Computed properties of SnGeSb4Se8 (P1)

This crystal was derived from SnGeSb4Te8 (Cm; itself made from GeSb2Te4 by substitution) by replacing Te by Se.

Method
VASP relaxed the cell in PBE, with PBE PAW potentials (Ge_d, Se, Sn_d, Sb), a 500 eV cutoff, Gaussian smearing of 0.02 eV. That geometry also served for the hybrid HSE06@PBE (GPAW). A copy was also relaxed with the machine-learned potential SevenNet-l3i5+D3(BJ).

Computing times, on virtual CPUs of a shared server
Method | k-points | One run
PBE (VASP) | 5×5×5 | not given
GLLB-SC (GPAW) | 5×5×5 | 5.7 min on 6 CPUs
HSE06@PBE (GPAW) | 3×3×3 | 7.5 min on 8 CPUs
SevenNet-l3i5+D3(BJ) | n/a | 1 s on 1 CPU
One run is the wall time to compute the 14-atom cell from scratch, at fixed geometry with those k-points, plus any analysis of its bands, orbitals and charges, which differs between methods.

The HSE06@PBE k-mesh misses a band edge, which was reached by a step of 0.54 eV along the PBE bands.

Structure
The crystal is triclinic (P1). Its primitive cell in POSCAR format:
SnGeSb4Se8
1.0
0.1513 -5.9184 0.1688
6.5705 -3.132 0.3384
1.6951 -3.314 11.1276
Ge Sn Sb Se
1 1 4 8
Direct
0.9923 0.0265 0.022
0.9946 0.512 0.5178
0.5062 0.2627 0.7777
0.7644 0.6071 0.8868
0.5239 0.7672 0.2692
0.7774 0.1103 0.3861
0.9813 0.2478 0.7576
0.2301 0.6191 0.8542
0.5246 0.4875 0.4865
0.7267 0.8793 0.6027
0.9968 0.7643 0.243
0.2473 0.1183 0.3515
0.4961 0.9835 0.9929
0.7384 0.3644 0.102

Stability
At 0 K, SevenNet-l3i5+D3(BJ) finds no imaginary vibration in a supercell of 56 atoms.

Properties
Band gap (eV): PBE gives 0.11, HSE06@PBE gives 0.50
Formation energy (eV/atom): PBE gives −0.226, SevenNet-l3i5+D3(BJ) gives −0.236
Volume per atom (Å³): PBE gives 30.10, SevenNet-l3i5+D3(BJ) gives 27.65
Bulk modulus (GPa): SevenNet-l3i5+D3(BJ) gives 31

The PBE gap is so narrow that the bands may be crossed or inverted.